Relaxed structures: In5Ga2P5As2

In In5Ga2P5As2, one As atom in 4 (next to 4 In) was replaced by Si, Sb or Te. All runs used one cell of 28 atoms, in which the atoms and the lattice relaxed.

In5Ga2P5As2 (Imm2), relaxed in HSE06:
{"group": "Imm2", "cell": {"a": 4.114, "b": 4.121, "c": 41.041}, "sites": [["As", "2b", 0, 0.5, 0.1708], ["As", "2b", 0, 0.5, 0.7488], ["Ga", "2a", 0, 0, 0.0015], ["Ga", "2a", 0, 0, 0.1372], ["In", "2a", 0, 0, 0.2878], ["In", "2a", 0, 0, 0.4337], ["In", "2a", 0, 0, 0.5693], ["In", "2a", 0, 0, 0.71], ["In", "2a", 0, 0, 0.8608], ["P", "2b", 0, 0.5, 0.0326], ["P", "2b", 0, 0.5, 0.3242], ["P", "2b", 0, 0.5, 0.4703], ["P", "2b", 0, 0.5, 0.6059], ["P", "2b", 0, 0.5, 0.8972]]}

Si substituting for As (next to 4 In) in In5Ga2P5As2 (Imm2), 1 in 4, relaxed in r2SCAN:
28
Lattice="4.0803 -4.0894 0 -4.0803 -4.0893 0 -2.0401 -2.0447 -20.7886" pbc="T T T"
P -4.08 -6.134 -19.57
P 0 -6.134 -19.569
In -4.081 -4.089 -18.05
In 0.001 -4.089 -18.05
P -2.04 -8.179 -16.537
P -2.04 -4.089 -16.536
In -2.04 -6.133 -15.025
In -2.04 -2.045 -15.025
P -4.08 -6.134 -13.504
P 0 -6.134 -13.504
In -0.052 -8.179 -11.979
In 0.052 -4.089 -11.979
As -2.04 -4.089 -10.338
Si 2.04 -4.089 -10.338
In -2.04 -6.184 -8.709
In 2.04 -6.084 -8.709
As 0 -6.134 -7.067
As 0 -2.045 -7.067
Ga -4.08 -4.089 -5.679
Ga 0 -4.089 -5.679
P -2.04 -4.089 -4.392
P 2.04 -4.089 -4.39
In -2.04 -6.134 -2.868
In -2.04 -2.044 -2.868
P 0 -6.134 -1.346
P 0 -2.045 -1.346
Ga -4.081 -4.089 -0.065
Ga 0 -4.089 -0.065

Si substituting for As (next to 4 In) in In5Ga2P5As2 (Imm2), 1 in 4, relaxed in PBEsol:
28
Lattice="4.0642 -4.0713 0 -4.0642 -4.0713 0 -2.0321 -2.0357 -20.7047" pbc="T T T"
P -4.064 -6.107 -19.488
P 0 -6.107 -19.488
In -4.065 -4.071 -17.975
In 0.001 -4.071 -17.975
P -2.032 -8.143 -16.471
P -2.032 -4.071 -16.469
In -2.032 -6.107 -14.965
In -2.032 -2.036 -14.965
P -4.064 -6.107 -13.452
P 0 -6.107 -13.452
In -0.051 -8.143 -11.936
In 0.051 -4.071 -11.936
As -2.032 -4.071 -10.303
Si 2.032 -4.071 -10.303
In -2.032 -6.156 -8.678
In 2.032 -6.058 -8.678
As 0 -6.107 -7.041
As 0 -2.036 -7.041
Ga -4.064 -4.071 -5.652
Ga 0 -4.071 -5.652
P -2.032 -4.071 -4.37
P 2.032 -4.071 -4.368
In -2.032 -6.107 -2.852
In -2.032 -2.036 -2.852
P 0 -6.107 -1.339
P 0 -2.036 -1.338
Ga -4.065 -4.071 -0.062
Ga 0 -4.072 -0.062

Sb substituting for As (next to 4 In) in In5Ga2P5As2 (Imm2), 1 in 4, relaxed in r2SCAN:
28
Lattice="4.1357 -4.1424 0 -4.1357 -4.1424 0 -2.0678 -2.0712 -20.6335" pbc="T T T"
P -4.136 -6.214 -19.434
P 0 -6.214 -19.429
In -4.124 -4.144 -17.934
In -0.011 -4.141 -17.934
P -2.068 -8.285 -16.461
P -2.068 -4.142 -16.424
In -2.067 -6.236 -14.953
In 2.067 -6.191 -14.953
P -4.136 -6.214 -13.457
P 0 -6.214 -13.457
In -4.06 -4.143 -11.964
In -0.076 -4.142 -11.964
As -2.068 -4.142 -10.269
Sb 2.068 -4.142 -10.254
In -2.068 -6.124 -8.566
In -2.068 -2.161 -8.566
As 0 -6.214 -6.962
As 0 -2.071 -6.962
Ga -0.023 -8.285 -5.598
Ga 0.023 -4.143 -5.598
P -2.068 -4.142 -4.346
P 2.068 -4.142 -4.309
In -2.069 -6.203 -2.828
In -2.067 -2.082 -2.828
P 0 -6.214 -1.33
P 0 -2.071 -1.326
Ga -0.003 -8.282 -0.064
Ga 0.003 -4.145 -0.064

Sb substituting for As (next to 4 In) in In5Ga2P5As2 (Imm2), 1 in 4, relaxed in PBEsol:
28
Lattice="4.1204 -4.1273 0 -4.1204 -4.1273 0 -2.0602 -2.0636 -20.5321" pbc="T T T"
P -4.12 -6.191 -19.337
P 0 -6.191 -19.332
In -4.108 -4.129 -17.846
In -0.012 -4.126 -17.846
P -2.06 -8.255 -16.383
P -2.06 -4.127 -16.343
In -2.06 -6.214 -14.883
In 2.06 -6.168 -14.883
P -4.12 -6.191 -13.395
P 0 -6.191 -13.395
In -4.046 -4.128 -11.912
In -0.074 -4.127 -11.912
As -2.06 -4.127 -10.225
Sb 2.06 -4.127 -10.205
In -2.06 -6.099 -8.526
In -2.06 -2.155 -8.526
As 0 -6.191 -6.928
As 0 -2.064 -6.927
Ga -0.024 -8.254 -5.565
Ga 0.024 -4.128 -5.565
P -2.06 -4.127 -4.322
P 2.06 -4.127 -4.28
In -2.062 -6.179 -2.81
In -2.059 -2.076 -2.81
P 0 -6.191 -1.321
P 0 -2.064 -1.316
Ga -0.003 -8.251 -0.062
Ga 0.003 -4.13 -0.062

Sb substituting for As (next to 4 In) in In5Ga2P5As2 (Imm2), 1 in 4, relaxed in HSE06:
28
Lattice="4.1366 -4.1432 0 -4.1366 -4.1432 0 -2.0683 -2.0716 -20.625" pbc="T T T"
P -4.137 -6.215 -19.414
P 0 -6.215 -19.41
In -4.126 -4.144 -17.918
In -0.01 -4.142 -17.918
P -2.068 -8.286 -16.447
P -2.068 -4.143 -16.412
In -2.068 -6.236 -14.944
In 2.068 -6.194 -14.944
P -4.137 -6.215 -13.451
P 0 -6.215 -13.45
In -4.062 -4.143 -11.962
In -0.074 -4.143 -11.962
As -2.068 -4.143 -10.271
Sb 2.068 -4.143 -10.256
In -2.068 -6.127 -8.572
In -2.068 -2.159 -8.572
As 0 -6.215 -6.971
As 0 -2.072 -6.971
Ga -0.023 -8.286 -5.6
Ga 0.023 -4.144 -5.6
P -2.068 -4.143 -4.34
P 2.068 -4.143 -4.305
In -2.069 -6.204 -2.827
In -2.067 -2.082 -2.827
P 0 -6.215 -1.332
P 0 -2.072 -1.328
Ga -0.003 -8.284 -0.06
Ga 0.003 -4.146 -0.06

Te substituting for As (next to 4 In) in In5Ga2P5As2 (Imm2), 1 in 4, relaxed in r2SCAN:
28
Lattice="4.1361 -4.1611 0 -4.1361 -4.1611 0 -2.0681 -2.0806 -20.7698" pbc="T T T"
P -4.136 -6.242 -19.57
P 0 -6.242 -19.567
In -4.127 -4.162 -18.087
In -0.009 -4.16 -18.087
P -2.068 -8.322 -16.589
P -2.068 -4.161 -16.563
In -2.068 -6.257 -15.107
In 2.068 -6.226 -15.107
P -4.136 -6.242 -13.581
P 0 -6.242 -13.58
In -3.966 -4.161 -12.138
In -0.17 -4.161 -12.138
As -2.068 -4.161 -10.322
Te 2.068 -4.161 -10.341
In -2.069 -6.094 -8.538
In -2.067 -2.228 -8.538
As 0 -6.242 -6.963
As 0 -2.081 -6.962
Ga -0.011 -8.322 -5.579
Ga 0.011 -4.162 -5.579
P -2.068 -4.161 -4.332
P 2.068 -4.161 -4.317
In -2.069 -6.237 -2.82
In -2.067 -2.086 -2.82
P 0 -6.242 -1.325
P 0 -2.081 -1.321
Ga -0.001 -8.32 -0.07
Ga 0.001 -4.163 -0.07

Te substituting for As (next to 4 In) in In5Ga2P5As2 (Imm2), 1 in 4, relaxed in PBEsol:
28
Lattice="4.122 -4.141 0 -4.122 -4.141 0 -2.061 -2.0705 -20.6695" pbc="T T T"
P -4.122 -6.212 -19.475
P 0 -6.212 -19.472
In -4.112 -4.142 -17.998
In -0.01 -4.14 -17.998
P -2.061 -8.282 -16.511
P -2.061 -4.141 -16.483
In -2.061 -6.227 -15.034
In 2.061 -6.196 -15.034
P -4.122 -6.212 -13.52
P 0 -6.212 -13.519
In -3.962 -4.141 -12.079
In -0.16 -4.141 -12.079
As -2.061 -4.141 -10.281
Te 2.061 -4.141 -10.292
In -2.061 -6.065 -8.501
In -2.061 -2.218 -8.501
As 0 -6.212 -6.93
As 0 -2.071 -6.929
Ga -0.012 -8.282 -5.548
Ga 0.012 -4.141 -5.548
P -2.061 -4.141 -4.312
P 2.061 -4.141 -4.291
In -2.062 -6.205 -2.803
In -2.06 -2.077 -2.803
P 0 -6.212 -1.317
P 0 -2.071 -1.313
Ga -0.002 -8.28 -0.067
Ga 0.002 -4.143 -0.067

Te substituting for As (next to 4 In) in In5Ga2P5As2 (Imm2), 1 in 4, relaxed in HSE06:
28
Lattice="4.1417 -4.1578 0 -4.1415 -4.1576 0 -2.0707 -2.0788 -20.7685" pbc="T T T"
P -4.141 -6.236 -19.557
P 0 -6.237 -19.555
In -4.134 -4.158 -18.075
In -0.007 -4.157 -18.075
P -2.071 -8.315 -16.581
P -2.071 -4.158 -16.56
In -2.071 -6.249 -15.101
In 2.071 -6.224 -15.101
P -4.141 -6.236 -13.582
P 0 -6.237 -13.582
In -3.975 -4.157 -12.139
In -0.166 -4.158 -12.139
As -2.071 -4.158 -10.33
Te 2.071 -4.158 -10.348
In -2.07 -6.091 -8.545
In -2.071 -2.225 -8.545
As 0 -6.237 -6.976
As 0 -2.079 -6.976
Ga -0.01 -8.316 -5.581
Ga 0.01 -4.158 -5.581
P -2.071 -4.158 -4.328
P 2.071 -4.158 -4.315
In -2.071 -6.232 -2.819
In -2.07 -2.083 -2.819
P 0 -6.237 -1.328
P 0 -2.079 -1.326
Ga 0 -8.315 -0.065
Ga 0.001 -4.159 -0.065
